Relaxed structures: NaInZr2O6

In NaInZr2O6, every In atom was replaced by Al, Sc or Ga. Each began in the structure of NaInZr2O6, and the atoms and the lattice relaxed within its symmetry.

NaInZr2O6 (P4/mmm), unstable to distortion according to a learned potential, relaxed in PBEsol (VASP):
{"group": "P4/mmm", "cell": {"a": 4.069, "c": 8.174}, "sites": [["In", "1c", 0.5, 0.5, 0], ["Na", "1d", 0.5, 0.5, 0.5], ["O", "1a", 0, 0, 0], ["O", "1b", 0, 0, 0.5], ["O", "4i", 0, 0.5, 0.2072], ["Zr", "2g", 0, 0, 0.2466]]}

NaGaZr2O6 (P4/mmm), held on the lattice of NaInZr2O6, relaxed in PBEsol (VASP):
{"group": "P4/mmm", "cell": {"a": 4.069, "c": 8.175}, "sites": [["Ga", "1c", 0.5, 0.5, 0], ["Na", "1d", 0.5, 0.5, 0.5], ["O", "1a", 0, 0, 0], ["O", "1b", 0, 0, 0.5], ["O", "4i", 0, 0.5, 0.2116], ["Zr", "2g", 0, 0, 0.2477]]}
